Relaxed structures: TiB2

In TiB2, a fraction x of the B atoms was replaced by Ga. Every composition used one cell of 6 atoms with 4 of these sites, and the atoms and the lattice relaxed.

TiB2 (P6/mmm), relaxed in r2SCAN+D3(BJ):
{"group": "P6/mmm", "cell": {"a": 3.012, "c": 3.202}, "sites": [["B", "2d", "1/3", "2/3", 0.5], ["Ti", "1a", 0, 0, 0]]}

TiGaB (P-6m2), relaxed in HSE06:
{"group": "P-6m2", "cell": {"a": 3.527, "c": 3.361}, "sites": [["B", "1d", "1/3", "2/3", 0.5], ["Ga", "1f", "2/3", "1/3", 0.5], ["Ti", "1a", 0, 0, 0]]}

TiGaB (P-6m2), relaxed in HISS:
{"group": "P-6m2", "cell": {"a": 3.506, "c": 3.348}, "sites": [["B", "1d", "1/3", "2/3", 0.5], ["Ga", "1f", "2/3", "1/3", 0.5], ["Ti", "1a", 0, 0, 0]]}
